Relaxed structures: ScRhNiCd

In ScRhNiCd, every Ni atom was replaced by Fe or Pd. Each began in the structure of ScRhNiCd, and the atoms and the lattice relaxed within its symmetry.

ScRhNiCd (F-43m), relaxed in LDA (our DFT code):
{"group": "F-43m", "cell": {"a": 6.192}, "sites": [["Cd", "4b", 0, 0, 0.5], ["Ni", "4c", 0.25, 0.25, 0.25], ["Rh", "4d", 0.25, 0.25, 0.75], ["Sc", "4a", 0, 0, 0]]}

ScRhNiCd (F-43m), relaxed in r2SCAN+rVV10 (our DFT code):
{"group": "F-43m", "cell": {"a": 6.278}, "sites": [["Cd", "4b", 0, 0, 0.5], ["Ni", "4c", 0.25, 0.25, 0.25], ["Rh", "4d", 0.25, 0.25, 0.75], ["Sc", "4a", 0, 0, 0]]}

ScRhNiCd (F-43m), relaxed in HISS (our DFT code):
{"group": "F-43m", "cell": {"a": 6.294}, "sites": [["Cd", "4b", 0, 0, 0.5], ["Ni", "4c", 0.25, 0.25, 0.25], ["Rh", "4d", 0.25, 0.25, 0.75], ["Sc", "4a", 0, 0, 0]]}

ScRhFeCd (F-43m), spin-polarized, relaxed in PBEsol (VASP):
{"group": "F-43m", "cell": {"a": 6.298}, "sites": [["Cd", "4b", 0, 0, 0.5], ["Fe", "4c", 0.25, 0.25, 0.25], ["Rh", "4d", 0.25, 0.25, 0.75], ["Sc", "4a", 0, 0, 0]]}

ScRhFeCd (F-43m), spin-polarized, relaxed in LDA (our DFT code):
{"group": "F-43m", "cell": {"a": 6.209}, "sites": [["Cd", "4b", 0, 0, 0.5], ["Fe", "4c", 0.25, 0.25, 0.25], ["Rh", "4d", 0.25, 0.25, 0.75], ["Sc", "4a", 0, 0, 0]]}

ScRhFeCd (F-43m), spin-polarized, relaxed in r2SCAN+rVV10 (our DFT code):
{"group": "F-43m", "cell": {"a": 6.375}, "sites": [["Cd", "4b", 0, 0, 0.5], ["Fe", "4c", 0.25, 0.25, 0.25], ["Rh", "4d", 0.25, 0.25, 0.75], ["Sc", "4a", 0, 0, 0]]}

ScRhFeCd (F-43m), spin-polarized, relaxed in HISS (our DFT code):
{"group": "F-43m", "cell": {"a": 6.441}, "sites": [["Cd", "4b", 0, 0, 0.5], ["Fe", "4c", 0.25, 0.25, 0.25], ["Rh", "4d", 0.25, 0.25, 0.75], ["Sc", "4a", 0, 0, 0]]}

ScRhFeCd (F-43m), spin-polarized, relaxed in HSE06 (our DFT code):
{"group": "F-43m", "cell": {"a": 6.447}, "sites": [["Cd", "4b", 0, 0, 0.5], ["Fe", "4c", 0.25, 0.25, 0.25], ["Rh", "4d", 0.25, 0.25, 0.75], ["Sc", "4a", 0, 0, 0]]}

ScRhPdCd (F-43m), relaxed in PBEsol (VASP):
{"group": "F-43m", "cell": {"a": 6.396}, "sites": [["Cd", "4b", 0, 0, 0.5], ["Pd", "4c", 0.25, 0.25, 0.25], ["Rh", "4d", 0.25, 0.25, 0.75], ["Sc", "4a", 0, 0, 0]]}

ScRhPdCd (F-43m), relaxed in LDA (our DFT code):
{"group": "F-43m", "cell": {"a": 6.32}, "sites": [["Cd", "4b", 0, 0, 0.5], ["Pd", "4c", 0.25, 0.25, 0.25], ["Rh", "4d", 0.25, 0.25, 0.75], ["Sc", "4a", 0, 0, 0]]}

ScRhPdCd (F-43m), relaxed in r2SCAN+rVV10 (our DFT code):
{"group": "F-43m", "cell": {"a": 6.408}, "sites": [["Cd", "4b", 0, 0, 0.5], ["Pd", "4c", 0.25, 0.25, 0.25], ["Rh", "4d", 0.25, 0.25, 0.75], ["Sc", "4a", 0, 0, 0]]}

ScRhPdCd (F-43m), relaxed in HISS (our DFT code):
{"group": "F-43m", "cell": {"a": 6.429}, "sites": [["Cd", "4b", 0, 0, 0.5], ["Pd", "4c", 0.25, 0.25, 0.25], ["Rh", "4d", 0.25, 0.25, 0.75], ["Sc", "4a", 0, 0, 0]]}

ScRhPdCd (F-43m), relaxed in HSE06 (our DFT code):
{"group": "F-43m", "cell": {"a": 6.441}, "sites": [["Cd", "4b", 0, 0, 0.5], ["Pd", "4c", 0.25, 0.25, 0.25], ["Rh", "4d", 0.25, 0.25, 0.75], ["Sc", "4a", 0, 0, 0]]}

ScRhPdCd (F-43m), held on the lattice of ScRhNiCd, relaxed in r2SCAN (our DFT code):
{"group": "F-43m", "cell": {"a": 6.304}, "sites": [["Cd", "4b", 0, 0, 0.5], ["Pd", "4c", 0.25, 0.25, 0.25], ["Rh", "4d", 0.25, 0.25, 0.75], ["Sc", "4a", 0, 0, 0]]}

ScRhPdCd (F-43m), held on the lattice of ScRhNiCd, relaxed in PBEsol (VASP):
{"group": "F-43m", "cell": {"a": 6.27}, "sites": [["Cd", "4b", 0, 0, 0.5], ["Pd", "4c", 0.25, 0.25, 0.25], ["Rh", "4d", 0.25, 0.25, 0.75], ["Sc", "4a", 0, 0, 0]]}

ScRhPdCd (F-43m), held on the lattice of ScRhNiCd, relaxed in LDA (our DFT code):
{"group": "F-43m", "cell": {"a": 6.192}, "sites": [["Cd", "4b", 0, 0, 0.5], ["Pd", "4c", 0.25, 0.25, 0.25], ["Rh", "4d", 0.25, 0.25, 0.75], ["Sc", "4a", 0, 0, 0]]}

ScRhPdCd (F-43m), held on the lattice of ScRhNiCd, relaxed in r2SCAN+rVV10 (our DFT code):
{"group": "F-43m", "cell": {"a": 6.278}, "sites": [["Cd", "4b", 0, 0, 0.5], ["Pd", "4c", 0.25, 0.25, 0.25], ["Rh", "4d", 0.25, 0.25, 0.75], ["Sc", "4a", 0, 0, 0]]}

ScRhPdCd (F-43m), held on the lattice of ScRhNiCd, relaxed in HISS (our DFT code):
{"group": "F-43m", "cell": {"a": 6.294}, "sites": [["Cd", "4b", 0, 0, 0.5], ["Pd", "4c", 0.25, 0.25, 0.25], ["Rh", "4d", 0.25, 0.25, 0.75], ["Sc", "4a", 0, 0, 0]]}

ScRhPdCd (F-43m), held on the lattice of ScRhNiCd, relaxed in HSE06 (our DFT code):
{"group": "F-43m", "cell": {"a": 6.311}, "sites": [["Cd", "4b", 0, 0, 0.5], ["Pd", "4c", 0.25, 0.25, 0.25], ["Rh", "4d", 0.25, 0.25, 0.75], ["Sc", "4a", 0, 0, 0]]}
